Trigonal In2AlNSb2 from first principles

This crystal was modelled from In2AlAsSb2 (P3m1; itself made from InSb by substitution) by replacing As by N.

Structure relaxed by PBEsol in the program VASP. Relaxed separately: the machine-learned potential MACE-MPA-0.

Computing times, on virtual CPUs of a shared server
Method | k-points | One run
PBEsol (VASP) | 10×10×4 | 2.2 min on 1 CPU
rSCAN (VASP) | 10×10×4 | 9.1 min on 1 CPU
HSE06 (VASP) | 5×5×2 | 8 min on 4 CPUs
MACE-MPA-0 | n/a | under 1 s on 1 CPU
One run is the wall time to compute the 6-atom cell from scratch, at fixed geometry with those k-points, plus any analysis of its bands, orbitals and charges, which differs between methods.

The density of states is a broadened average over interpolated bands, and can be 20% or more from the value at the Fermi level itself.

The crystal is trigonal (P3m1). Its primitive cell in POSCAR format:
In2AlNSb2
1.0
4.1329 0 0
-2.0665 3.5792 0
0 0 10.3817
Al N In Sb
1 1 2 2
Direct
0 0 0.946
0 0 0.7666
0.6667 0.3333 0.7214
0.3333 0.6667 0.3175
0.6667 0.3333 0.4468
0.3333 0.6667 0.0517

At 0 K, local-orbital PBE+D4 in the program CP2K finds no imaginary vibration at the zone centre. In PBEsol it is unstable against its elements.

Property | Method and value
Formation energy (eV/atom) | PBEsol gives 0.073, MACE-MPA-0 gives 0.025
Volume per atom (Å³) | PBEsol gives 25.60, MACE-MPA-0 gives 26.65
Bulk modulus (GPa) | MACE-MPA-0 gives 51
Density of states at E_F (states/eV per atom) | PBEsol gives 0.22
Highest phonon at Γ (cm⁻¹) | MACE-MPA-0 gives 650

It has no band gap in PBEsol.